Relaxed structures: LaPdGa6

In LaPdGa6, every La atom was replaced by Y, Ce or Nd. Each began in the structure of LaPdGa6, and the atoms and the lattice relaxed within its symmetry.

LaPdGa6 (P4/mmm), relaxed in PBEsol (VASP):
{"group": "P4/mmm", "cell": {"a": 4.354, "c": 7.847}, "sites": [["Ga", "2h", 0.5, 0.5, 0.1528], ["Ga", "4i", 0, 0.5, 0.329], ["La", "1a", 0, 0, 0], ["Pd", "1b", 0, 0, 0.5]]}

LaPdGa6 (P4/mmm), relaxed in optPBE-vdW (VASP):
{"group": "P4/mmm", "cell": {"a": 4.469, "c": 7.942}, "sites": [["Ga", "2h", 0.5, 0.5, 0.1539], ["Ga", "4i", 0, 0.5, 0.3292], ["La", "1a", 0, 0, 0], ["Pd", "1b", 0, 0, 0.5]]}

LaPdGa6 (P4/mmm), relaxed in r2SCAN (our DFT code):
{"group": "P4/mmm", "cell": {"a": 4.387, "c": 7.877}, "sites": [["Ga", "2h", 0.5, 0.5, 0.1537], ["Ga", "4i", 0, 0.5, 0.33], ["La", "1a", 0, 0, 0], ["Pd", "1b", 0, 0, 0.5]]}

YPdGa6 (P4/mmm), unstable to distortion according to a learned potential, relaxed in optPBE-vdW (VASP):
{"group": "P4/mmm", "cell": {"a": 4.385, "c": 7.978}, "sites": [["Ga", "2h", 0.5, 0.5, 0.1498], ["Ga", "4i", 0, 0.5, 0.3262], ["Pd", "1b", 0, 0, 0.5], ["Y", "1a", 0, 0, 0]]}

YPdGa6 (P4/mmm), unstable to distortion according to a learned potential, relaxed in r2SCAN (our DFT code):
{"group": "P4/mmm", "cell": {"a": 4.299, "c": 7.914}, "sites": [["Ga", "2h", 0.5, 0.5, 0.1494], ["Ga", "4i", 0, 0.5, 0.3268], ["Pd", "1b", 0, 0, 0.5], ["Y", "1a", 0, 0, 0]]}

CePdGa6 (P4/mmm), spin-polarized, relaxed in PBEsol (VASP):
{"group": "P4/mmm", "cell": {"a": 4.313, "c": 7.793}, "sites": [["Ce", "1a", 0, 0, 0], ["Ga", "2h", 0.5, 0.5, 0.1505], ["Ga", "4i", 0, 0.5, 0.3259], ["Pd", "1b", 0, 0, 0.5]]}

CePdGa6 (P4/mmm), spin-polarized, relaxed in optPBE-vdW (VASP):
{"group": "P4/mmm", "cell": {"a": 4.429, "c": 7.9}, "sites": [["Ce", "1a", 0, 0, 0], ["Ga", "2h", 0.5, 0.5, 0.1519], ["Ga", "4i", 0, 0.5, 0.3264], ["Pd", "1b", 0, 0, 0.5]]}

CePdGa6 (P4/mmm), spin-polarized, relaxed in r2SCAN (our DFT code) (doubtful):
{"group": "P4/mmm", "cell": {"a": 4.362, "c": 7.827}, "sites": [["Ce", "1a", 0, 0, 0], ["Ga", "2h", 0.5, 0.5, 0.1522], ["Ga", "4i", 0, 0.5, 0.3276], ["Pd", "1b", 0, 0, 0.5]]}

NdPdGa6 (P4/mmm), spin-polarized, relaxed in optPBE-vdW (VASP):
{"group": "P4/mmm", "cell": {"a": 4.426, "c": 8.022}, "sites": [["Ga", "2h", 0.5, 0.5, 0.1515], ["Ga", "4i", 0, 0.5, 0.3284], ["Nd", "1a", 0, 0, 0], ["Pd", "1b", 0, 0, 0.5]]}
